Relaxed structures: SnBr2

In SnBr2, every Br atom was replaced by Cl or I. Each began in the structure of SnBr2, and the atoms and the lattice relaxed within its symmetry.

SnBr2 (Pnma), relaxed in LDA (GPAW):
{"group": "Pnma", "cell": {"a": 7.963, "b": 4.097, "c": 10.386}, "sites": [["Br", "4c", 0.0172, 0.75, 0.6891], ["Br", "4c", 0.1758, 0.25, 0.9502], ["Sn", "4c", 0.1478, 0.75, 0.1614]]}

SnCl2 (Pnma), relaxed in r2SCAN+rVV10 (VASP):
{"group": "Pnma", "cell": {"a": 7.994, "b": 4.063, "c": 9.885}, "sites": [["Cl", "4c", 0.0015, 0.75, 0.6882], ["Cl", "4c", 0.1616, 0.25, 0.9464], ["Sn", "4c", 0.14, 0.75, 0.1657]]}

SnCl2 (Pnma), relaxed in rev-vdW-DF2 (VASP):
{"group": "Pnma", "cell": {"a": 7.91, "b": 4.078, "c": 9.88}, "sites": [["Cl", "4c", 0.0042, 0.75, 0.6883], ["Cl", "4c", 0.1654, 0.25, 0.9479], ["Sn", "4c", 0.1487, 0.75, 0.1644]]}

SnCl2 (Pnma), relaxed in LDA (GPAW):
{"group": "Pnma", "cell": {"a": 7.499, "b": 3.977, "c": 9.725}, "sites": [["Cl", "4c", 0.0077, 0.75, 0.693], ["Cl", "4c", 0.1703, 0.25, 0.9486], ["Sn", "4c", 0.1612, 0.75, 0.1611]]}

SnI2 (Pnma), relaxed in r2SCAN+rVV10 (VASP):
{"group": "Pnma", "cell": {"a": 8.54, "b": 4.399, "c": 12.661}, "sites": [["I", "4c", 0.0319, 0.75, 0.7107], ["I", "4c", 0.195, 0.25, 0.962], ["Sn", "4c", 0.1138, 0.75, 0.147]]}

SnI2 (Pnma), relaxed in rev-vdW-DF2 (VASP):
{"group": "Pnma", "cell": {"a": 8.302, "b": 4.375, "c": 12.857}, "sites": [["I", "4c", 0.0348, 0.75, 0.7128], ["I", "4c", 0.2028, 0.25, 0.9629], ["Sn", "4c", 0.1242, 0.75, 0.1439]]}

SnI2 (Pnma), relaxed in LDA (GPAW):
{"group": "Pnma", "cell": {"a": 8.184, "b": 4.282, "c": 12.156}, "sites": [["I", "4c", 0.0332, 0.75, 0.7071], ["I", "4c", 0.1961, 0.25, 0.9592], ["Sn", "4c", 0.1356, 0.75, 0.1473]]}

SnCl2 (Pnma), held on the lattice of SnBr2, relaxed in r2SCAN+rVV10 (VASP):
{"group": "Pnma", "cell": {"a": 8.566, "b": 4.187, "c": 10.449}, "sites": [["Cl", "4c", 0.0097, 0.75, 0.7037], ["Cl", "4c", 0.1563, 0.25, 0.9513], ["Sn", "4c", 0.1123, 0.75, 0.1621]]}

SnCl2 (Pnma), held on the lattice of SnBr2, relaxed in rev-vdW-DF2 (VASP):
{"group": "Pnma", "cell": {"a": 8.471, "b": 4.2, "c": 10.448}, "sites": [["Cl", "4c", 0.012, 0.75, 0.7023], ["Cl", "4c", 0.1612, 0.25, 0.9535], ["Sn", "4c", 0.1162, 0.75, 0.1615]]}

SnCl2 (Pnma), held on the lattice of SnBr2, relaxed in LDA (GPAW):
{"group": "Pnma", "cell": {"a": 7.966, "b": 4.096, "c": 10.378}, "sites": [["Cl", "4c", 0.0288, 0.75, 0.7118], ["Cl", "4c", 0.1676, 0.25, 0.9597], ["Sn", "4c", 0.1214, 0.75, 0.1595]]}
